Relaxed structures: In3Al2GaN5As

In In3Al2GaN5As, every As atom was replaced by P or Sb. Each began in the structure of In3Al2GaN5As, and the atoms and the lattice relaxed within its symmetry.

In3Al2GaN5P (Cm), relaxed in PBEsol (VASP):
{"group": "Cm", "cell": {"a": 12.891, "b": 3.399, "c": 8.224, "beta": 106.89}, "sites": [["Al", "2a", 0.0506, 0, 0.6143], ["Al", "2a", 0.3819, 0, 0.2806], ["Ga", "2a", 0.2373, 0.5, 0.9286], ["In", "2a", 0.103, 0, 0.2681], ["In", "2a", 0.2784, 0.5, 0.5508], ["In", "2a", 0.4362, 0, 0.8727], ["N", "2a", 0.1427, 0.5, 0.6752], ["N", "2a", 0.274, 0, 0.3966], ["N", "2a", 0.3207, 0, 0.0192], ["N", "2a", 0.4378, 0.5, 0.7186], ["N", "2a", 0.4665, 0.5, 0.367], ["P", "2a", 0.1109, 0.5, 0.0684]]}

In3Al2GaN5Sb (Cm), unstable to distortion according to a learned potential, relaxed in PBEsol (VASP):
{"group": "Cm", "cell": {"a": 12.217, "b": 3.301, "c": 10.192, "beta": 112.48}, "sites": [["Al", "2a", 0.1365, 0.5, 0.6378], ["Al", "2a", 0.4525, 0.5, 0.3889], ["Ga", "2a", 0.2541, 0, 0.1426], ["In", "2a", 0.026, 0.5, 0.1426], ["In", "2a", 0.2318, 0, 0.4318], ["In", "2a", 0.4392, 0.5, 0.7327], ["N", "2a", 0.0483, 0, 0.5932], ["N", "2a", 0.0508, 0, 0.2853], ["N", "2a", 0.1783, 0.5, 0.0867], ["N", "2a", 0.2571, 0.5, 0.57], ["N", "2a", 0.3666, 0, 0.3421], ["Sb", "2a", 0.3189, 0, 0.8863]]}

In3Al2GaN5Sb (Cm), held on the lattice of In3Al2GaN5As, relaxed in r2SCAN (VASP):
{"group": "Cm", "cell": {"a": 13.057, "b": 3.405, "c": 8.321, "beta": 107.01}, "sites": [["Al", "2a", 0.0481, 0, 0.6141], ["Al", "2a", 0.3792, 0, 0.2812], ["Ga", "2a", 0.2493, 0.5, 0.9129], ["In", "2a", 0.1022, 0, 0.3037], ["In", "2a", 0.2812, 0.5, 0.5506], ["In", "2a", 0.4286, 0, 0.8603], ["N", "2a", 0.139, 0.5, 0.664], ["N", "2a", 0.2745, 0, 0.3978], ["N", "2a", 0.3244, 0, 0.0204], ["N", "2a", 0.4387, 0.5, 0.7149], ["N", "2a", 0.4588, 0.5, 0.3708], ["Sb", "2a", 0.1162, 0.5, 0.0691]]}

In3Al2GaN5Sb (Cm), held on the lattice of In3Al2GaN5As, relaxed in PBEsol (VASP):
{"group": "Cm", "cell": {"a": 13.037, "b": 3.394, "c": 8.315, "beta": 107.22}, "sites": [["Al", "2a", 0.0476, 0, 0.6146], ["Al", "2a", 0.3758, 0, 0.2781], ["Ga", "2a", 0.2501, 0.5, 0.9048], ["In", "2a", 0.0987, 0, 0.3051], ["In", "2a", 0.2811, 0.5, 0.5513], ["In", "2a", 0.4346, 0, 0.8662], ["N", "2a", 0.1386, 0.5, 0.6638], ["N", "2a", 0.272, 0, 0.3983], ["N", "2a", 0.3238, 0, 0.0147], ["N", "2a", 0.4386, 0.5, 0.7175], ["N", "2a", 0.455, 0.5, 0.37], ["Sb", "2a", 0.124, 0.5, 0.0755]]}
